Crystal record: Pd6AuIn8 (R-3)

The starting structure is a calculated one from the Alexandria database (agm006042623).

The geometry is from r2SCAN (our DFT code, 500 eV cutoff) under symmetry constraints. Single-point runs followed with the hybrid HSE06 (our DFT code). Values from PBEsol (our DFT code) and the machine-learned potential PET-OMat-S follow a separate relaxation.

Computing times, on virtual CPUs of a shared AMD EPYC server
Method | k-points | One run
r2SCAN (our DFT code) | 5×5×5 | 1.7 min on 1 CPU
r2SCAN (VASP) | 5×5×5 | not given
PBEsol (our DFT code) | 5×5×5 | 53 s on 1 CPU
r2SCAN+SOC (our DFT code) | 5×5×5 | 1.8 min on 4 CPUs
HSE06 (our DFT code) | 5×5×5 | 1.9 min on 12 CPUs
PET-OMat-S | n/a | under 1 s on 1 CPU
One run is the wall time to compute the 15-atom cell from scratch, at fixed geometry with those k-points, plus any analysis of its bands, orbitals and charges, which differs between methods.

HSE06 tends to make a metal's bands too wide and its moments too large, so a GGA is often nearer to measurement. The density of states is a broadened average over interpolated bands, and can be 20% or more from the value at the Fermi level itself.

The crystal is trigonal (R-3). Its primitive cell in extended XYZ format, in Å:
15
Lattice="3.9421 2.276 5.5186 -3.9421 2.276 5.5186 0 -4.552 5.5186" pbc="T T T"
Pd 2.607 0.059 10.172
Pd -2.607 -0.059 6.384
Pd -1.355 2.228 10.172
Pd 1.355 -2.228 6.384
Pd -1.252 -2.288 10.172
Pd 1.252 2.288 6.384
In 0 0 5.514
In 0 0 11.042
In -1.219 -2.373 7.433
In 1.219 2.373 9.123
In 2.665 0.13 7.433
In -2.665 -0.13 9.123
In -1.445 2.243 7.433
In 1.445 -2.243 9.123
Au 0 0 0

Formation energy (eV/atom): r2SCAN gives −0.513, PBEsol gives −0.457, PET-OMat-S gives −0.444
Volume per atom (Å³): r2SCAN gives 19.81, PBEsol gives 19.43, PET-OMat-S gives 20.57
Bulk modulus (GPa): PBEsol gives 112, PET-OMat-S gives 91
Density of states within 0.4 eV of E_F (states/eV per atom): r2SCAN gives 0.34, HSE06 gives 0.30, PBEsol gives 0.35
Shear modulus (GPa): PBEsol gives 36, PET-OMat-S gives 29
Debye temperature from elasticity (K): PBEsol gives 236, PET-OMat-S gives 213

It has no band gap in r2SCAN, and the states at the Fermi level are mainly In p and Pd d. It has none in HSE06 either.

At 0 K, PBEsol finds no imaginary vibration at the zone centre.